Computed properties of PtAg4 (Immm)

This crystal was modelled from PtCu4 (Immm; itself made from Cu by substitution) by replacing Cu by Ag.

We optimised the atoms and lattice with plane-wave PBEsol, keeping the symmetry. For comparison we relaxed it with the machine-learned potential SevenNet-l3i5.

Computing times, on virtual CPUs of a shared Intel Xeon (Granite Rapids) server
Method | k-points | One run
PBEsol | 15×15×15 | 2.7 min on 2 CPUs
r2SCAN | 15×15×15 | 2.3 min on 2 CPUs
SevenNet-l3i5 | n/a | under 1 s on 1 CPU
One run is the wall time to compute the 5-atom cell from scratch, at fixed geometry with those k-points, plus any analysis of its bands, orbitals and charges, which differs between methods.

The density of states is a broadened average over interpolated bands, and can be 20% or more from the value at the Fermi level itself.

data_PtAg4
_symmetry_space_group_name_H-M 'Immm'
_symmetry_Int_Tables_number 71
_cell_length_a 2.831
_cell_length_b 4.036
_cell_length_c 14.188
_cell_angle_alpha 90
_cell_angle_beta 90
_cell_angle_gamma 90
loop_
_atom_site_label
_atom_site_fract_x
_atom_site_fract_y
_atom_site_fract_z
Ag1 0 0 0.301
Ag2 0 0 0.0985
Pt1 0 0 0.5

Formation energy (eV/atom): PBEsol gives 0.010, SevenNet-l3i5 gives 0.022
Volume per atom (Å³): PBEsol gives 16.21, SevenNet-l3i5 gives 17.54
Bulk modulus (GPa): SevenNet-l3i5 gives 117
Density of states at E_F (states/eV per atom): PBEsol gives 0.33
Highest phonon at Γ (cm⁻¹): PBEsol gives 175, SevenNet-l3i5 gives 148

It has no band gap in PBEsol.

At 0 K, PBEsol finds no imaginary vibration at the zone centre.